Relaxed structures: TiCo3

Superlattices of TiCo3 and TiIr3 were built with (111) interfaces. Each has n planes of Co and then n of Ir, and n was varied. Each stands free: its atoms and lattice relaxed, so the two kinds of layer share one in-plane lattice. The two pure crystals are given unstrained, in the same structure.

TiCo3 (Pm-3m), spin-polarized, relaxed in r2SCAN (our DFT code) (doubtful):
{"group": "Pm-3m", "cell": {"a": 3.586}, "sites": [["Co", "3c", 0, 0.5, 0.5], ["Ti", "1a", 0, 0, 0]]}

TiCo3 (Pm-3m), spin-polarized, relaxed in LDA (VASP) (doubtful):
{"group": "Pm-3m", "cell": {"a": 3.491}, "sites": [["Co", "3c", 0, 0.5, 0.5], ["Ti", "1a", 0, 0, 0]]}

TiCo3 (Pm-3m), spin-polarized, relaxed in SOGGA (VASP):
{"group": "Pm-3m", "cell": {"a": 3.536}, "sites": [["Co", "3c", 0, 0.5, 0.5], ["Ti", "1a", 0, 0, 0]]}

TiCo3 (Pm-3m), spin-polarized, relaxed in r2SCAN+rVV10 (our DFT code) (doubtful):
{"group": "Pm-3m", "cell": {"a": 3.575}, "sites": [["Co", "3c", 0, 0.5, 0.5], ["Ti", "1a", 0, 0, 0]]}

Ti2Co3Ir3 (R-3m), 1 + 1 superlattice, relaxed in PBEsol (our DFT code):
{"group": "R-3m", "cell": {"a": 5.281, "c": 12.678}, "sites": [["Co", "9d", 0, 0.5, 0.5], ["Ir", "9e", 0, 0.5, 0], ["Ti", "3a", 0, 0, 0], ["Ti", "3b", 0, 0, 0.5]]}

Ti2Co3Ir3 (R-3m), 1 + 1 superlattice, relaxed in LDA (VASP):
{"group": "R-3m", "cell": {"a": 5.255, "c": 12.585}, "sites": [["Co", "9d", 0, 0.5, 0.5], ["Ir", "9e", 0, 0.5, 0], ["Ti", "3a", 0, 0, 0], ["Ti", "3b", 0, 0, 0.5]]}

Ti2Co3Ir3 (R-3m), 1 + 1 superlattice, relaxed in SOGGA (VASP):
{"group": "R-3m", "cell": {"a": 5.267, "c": 12.641}, "sites": [["Co", "9d", 0, 0.5, 0.5], ["Ir", "9e", 0, 0.5, 0], ["Ti", "3a", 0, 0, 0], ["Ti", "3b", 0, 0, 0.5]]}

Ti2Co3Ir3 (R-3m), 1 + 1 superlattice, relaxed in r2SCAN+rVV10 (our DFT code) (doubtful: a missing or small moment may come from starting with too little spin, or none):
{"group": "R-3m", "cell": {"a": 5.29, "c": 12.695}, "sites": [["Co", "9d", 0, 0.5, 0.5], ["Ir", "9e", 0, 0.5, 0], ["Ti", "3a", 0, 0, 0], ["Ti", "3b", 0, 0, 0.5]]}

Ti2Co3Ir3 (R-3m), 1 + 1 superlattice, relaxed in HSE06 (our DFT code) (doubtful: a missing or small moment may come from starting with too little spin, or none):
{"group": "R-3m", "cell": {"a": 5.289, "c": 12.681}, "sites": [["Co", "9d", 0, 0.5, 0.5], ["Ir", "9e", 0, 0.5, 0], ["Ti", "3a", 0, 0, 0], ["Ti", "3b", 0, 0, 0.5]]}

Ti2Co3Ir3 (R-3m), 2 + 2 superlattice, spin-polarized, relaxed in r2SCAN (our DFT code):
{"group": "R-3m", "cell": {"a": 5.375, "c": 25.661}, "sites": [["Co", "18h", 0.0064, 0.5032, 0.1274], ["Ir", "18h", 0.0025, 0.5012, 0.3786], ["Ti", "6c", 0, 0, 0.125], ["Ti", "6c", 0, 0, 0.3741]]}

Ti2Co3Ir3 (R-3m), 2 + 2 superlattice, spin-polarized, relaxed in PBEsol (our DFT code):
{"group": "R-3m", "cell": {"a": 5.296, "c": 25.26}, "sites": [["Co", "18h", 0.0119, 0.5059, 0.6272], ["Ir", "18h", 0.0024, 0.5012, 0.8783], ["Ti", "6c", 0, 0, 0.123], ["Ti", "6c", 0, 0, 0.3707]]}

Ti2Co3Ir3 (R-3m), 2 + 2 superlattice, spin-polarized, relaxed in SOGGA (VASP):
{"group": "R-3m", "cell": {"a": 5.282, "c": 25.183}, "sites": [["Co", "18h", 0.0118, 0.5059, 0.1272], ["Ir", "18h", 0.0024, 0.5012, 0.3782], ["Ti", "6c", 0, 0, 0.1293], ["Ti", "6c", 0, 0, 0.377]]}

TiIr3 (Pm-3m), relaxed in LDA (VASP):
{"group": "Pm-3m", "cell": {"a": 3.82}, "sites": [["Ir", "3c", 0, 0.5, 0.5], ["Ti", "1a", 0, 0, 0]]}

TiIr3 (Pm-3m), relaxed in SOGGA (VASP):
{"group": "Pm-3m", "cell": {"a": 3.823}, "sites": [["Ir", "3c", 0, 0.5, 0.5], ["Ti", "1a", 0, 0, 0]]}

TiIr3 (Pm-3m), relaxed in r2SCAN+rVV10 (our DFT code):
{"group": "Pm-3m", "cell": {"a": 3.84}, "sites": [["Ir", "3c", 0, 0.5, 0.5], ["Ti", "1a", 0, 0, 0]]}
